Crystal record: Sr3Sc2O6 (I4/mmm)

Sr3Sc2O6 was derived from Sr3Ga2O6 (I4/mmm) by replacing Ga by Sc.

Method
We optimised the atoms and lattice with plane-wave HSE06 in VASP, keeping the symmetry. We then ran MS-B86bl (VASP) on the result. For comparison we relaxed it with r2SCAN (VASP) and the machine-learned potential SevenNet-0.

Computing times, on virtual CPUs of a shared Intel Xeon server
Method | k-points | One run
HSE06 (VASP) | 4×4×4 | 27 min on 16 CPUs
r2SCAN (VASP) | 7×7×7 | 4 min on 2 CPUs
MS-B86bl (VASP) | 7×7×7 | 7 min on 1 CPU
revTPSS (VASP) | 7×7×7 | 7.7 min on 1 CPU
SevenNet-0 | n/a | under 1 s on 1 CPU
One run is the wall time to compute the 11-atom cell from scratch, at fixed geometry with those k-points, plus any analysis of its bands, orbitals and charges, which differs between methods. Semilocal runs correct the energies, forces and stresses of HSE06 (VASP) for a coarse k-mesh, and a single run's time leaves them out.

MS-B86bl is a meta-GGA “made simple”, meant for molecules on metals. MS-B86bl typically makes a semiconductor's gap 0.8 eV too narrow. The HSE06 k-mesh is coarse, which can put its gap about 0.05 eV off.

Properties
Property | Method and value
Band gap (eV) | HSE06 gives 4.03, r2SCAN gives 2.99, MS-B86bl gives 2.93
Formation energy (eV/atom) | HSE06 gives −3.230, r2SCAN gives −3.401, SevenNet-0 gives −3.140
Volume per atom (Å³) | HSE06 gives 15.08, r2SCAN gives 15.12, SevenNet-0 gives 15.48
Bulk modulus (GPa) | SevenNet-0 gives 103
Harmonic-mean electron mass (m_e) | r2SCAN gives 1.312, MS-B86bl gives 1.323
Harmonic-mean hole mass (m_e) | r2SCAN gives 1.30, MS-B86bl gives 1.29

In HSE06 the gap is direct; the valence edge is mainly O p; the conduction edge is mainly Sc d and Sr d.

Stability
At 0 K, PBEsol in the program VASP finds it unstable, with imaginary vibration in a supercell of 22 atoms (down to 82i cm⁻¹).

Structure
The crystal is tetragonal (I4/mmm). Its primitive cell in POSCAR format:
Sr3Sc2O6
1.0
0 -4.0606 0
-4.0606 0 0
2.0303 -2.0303 -10.0595
O Sc Sr
6 2 3
Direct
0.3013 0.6987 0.3975
0.6987 0.3013 0.6025
0.5827 0.9173 0.8346
0.4173 0.0827 0.1654
0.0827 0.4173 0.8346
0.9173 0.5827 0.1654
0.3983 0.6017 0.2033
0.6017 0.3983 0.7967
0 0 0
0.1815 0.8185 0.6371
0.8185 0.1815 0.3629

Sc has 5 O at 1.95 to 2.07 Å.